Relaxed structures: AlBNP

Biaxial strain was applied to AlBNP in the (0001) plane. Positive strain is tensile. Indices refer to the conventional cell of the ordered crystal (P3m1). The atoms and the rest of the lattice relaxed, so that the only stress is the imposed one.

AlBNP (P3m1), relaxed in PW91 (SIESTA):
{"group": "P3m1", "cell": {"a": 3.188, "c": 5.346}, "sites": [["Al", "1b", "1/3", "2/3", 0.0475], ["B", "1a", 0, 0, 0.4537], ["N", "1a", 0, 0, 0.1523], ["P", "1b", "1/3", "2/3", 0.5964]]}

AlBNP (P3m1), +0.8% biaxial strain in the (0001) plane, relaxed in PBEsol (VASP):
{"group": "P3m1", "cell": {"a": 3.18, "c": 5.292}, "sites": [["Al", "1b", "1/3", "2/3", 0.049], ["B", "1a", 0, 0, 0.4534], ["N", "1a", 0, 0, 0.152], ["P", "1b", "1/3", "2/3", 0.5956]]}

AlBNP (P3m1), +0.8% biaxial strain in the (0001) plane, relaxed in PBE (Quantum ESPRESSO):
{"group": "P3m1", "cell": {"a": 3.2, "c": 5.322}, "sites": [["Al", "1b", "1/3", "2/3", 0.0483], ["B", "1a", 0, 0, 0.4538], ["N", "1a", 0, 0, 0.1525], ["P", "1b", "1/3", "2/3", 0.5954]]}

AlBNP (P3m1), +0.8% biaxial strain in the (0001) plane, relaxed in PW91 (SIESTA):
{"group": "P3m1", "cell": {"a": 3.213, "c": 5.335}, "sites": [["Al", "1b", "1/3", "2/3", 0.0484], ["B", "1a", 0, 0, 0.4538], ["N", "1a", 0, 0, 0.1516], ["P", "1b", "1/3", "2/3", 0.5962]]}

AlBNP (P3m1), +1.6% biaxial strain in the (0001) plane, relaxed in PBEsol (VASP):
{"group": "P3m1", "cell": {"a": 3.205, "c": 5.279}, "sites": [["Al", "1b", "1/3", "2/3", 0.0501], ["B", "1a", 0, 0, 0.4533], ["N", "1a", 0, 0, 0.1512], ["P", "1b", "1/3", "2/3", 0.5954]]}

AlBNP (P3m1), +1.6% biaxial strain in the (0001) plane, relaxed in PBE (Quantum ESPRESSO):
{"group": "P3m1", "cell": {"a": 3.225, "c": 5.31}, "sites": [["Al", "1b", "1/3", "2/3", 0.0493], ["B", "1a", 0, 0, 0.4537], ["N", "1a", 0, 0, 0.1518], ["P", "1b", "1/3", "2/3", 0.5952]]}

AlBNP (P3m1), +1.6% biaxial strain in the (0001) plane, relaxed in PW91 (SIESTA):
{"group": "P3m1", "cell": {"a": 3.239, "c": 5.323}, "sites": [["Al", "1b", "1/3", "2/3", 0.0493], ["B", "1a", 0, 0, 0.4538], ["N", "1a", 0, 0, 0.151], ["P", "1b", "1/3", "2/3", 0.5959]]}

AlBNP (P3m1), +2.4% biaxial strain in the (0001) plane, relaxed in PBEsol (VASP):
{"group": "P3m1", "cell": {"a": 3.231, "c": 5.266}, "sites": [["Al", "1b", "1/3", "2/3", 0.0511], ["B", "1a", 0, 0, 0.4532], ["N", "1a", 0, 0, 0.1505], ["P", "1b", "1/3", "2/3", 0.5952]]}

AlBNP (P3m1), +2.4% biaxial strain in the (0001) plane, relaxed in PBE (Quantum ESPRESSO):
{"group": "P3m1", "cell": {"a": 3.25, "c": 5.298}, "sites": [["Al", "1b", "1/3", "2/3", 0.0502], ["B", "1a", 0, 0, 0.4536], ["N", "1a", 0, 0, 0.1512], ["P", "1b", "1/3", "2/3", 0.595]]}

AlBNP (P3m1), +2.4% biaxial strain in the (0001) plane, relaxed in PW91 (SIESTA):
{"group": "P3m1", "cell": {"a": 3.264, "c": 5.312}, "sites": [["Al", "1b", "1/3", "2/3", 0.0502], ["B", "1a", 0, 0, 0.4537], ["N", "1a", 0, 0, 0.1504], ["P", "1b", "1/3", "2/3", 0.5957]]}

AlBNP (P3m1), +2.4% biaxial strain in the (0001) plane, other dimensions held, relaxed in PBEsol (VASP):
{"group": "P3m1", "cell": {"a": 3.231, "c": 5.305}, "sites": [["Al", "1b", "1/3", "2/3", 0.0506], ["B", "1a", 0, 0, 0.453], ["N", "1a", 0, 0, 0.1515], ["P", "1b", "1/3", "2/3", 0.5948]]}

AlBNP (P3m1), +2.4% biaxial strain in the (0001) plane, other dimensions held, relaxed in PBE (Quantum ESPRESSO):
{"group": "P3m1", "cell": {"a": 3.25, "c": 5.334}, "sites": [["Al", "1b", "1/3", "2/3", 0.0499], ["B", "1a", 0, 0, 0.4534], ["N", "1a", 0, 0, 0.1521], ["P", "1b", "1/3", "2/3", 0.5946]]}

AlBNP (P3m1), +2.4% biaxial strain in the (0001) plane, other dimensions held, relaxed in PW91 (SIESTA):
{"group": "P3m1", "cell": {"a": 3.264, "c": 5.346}, "sites": [["Al", "1b", "1/3", "2/3", 0.0498], ["B", "1a", 0, 0, 0.4536], ["N", "1a", 0, 0, 0.1512], ["P", "1b", "1/3", "2/3", 0.5954]]}
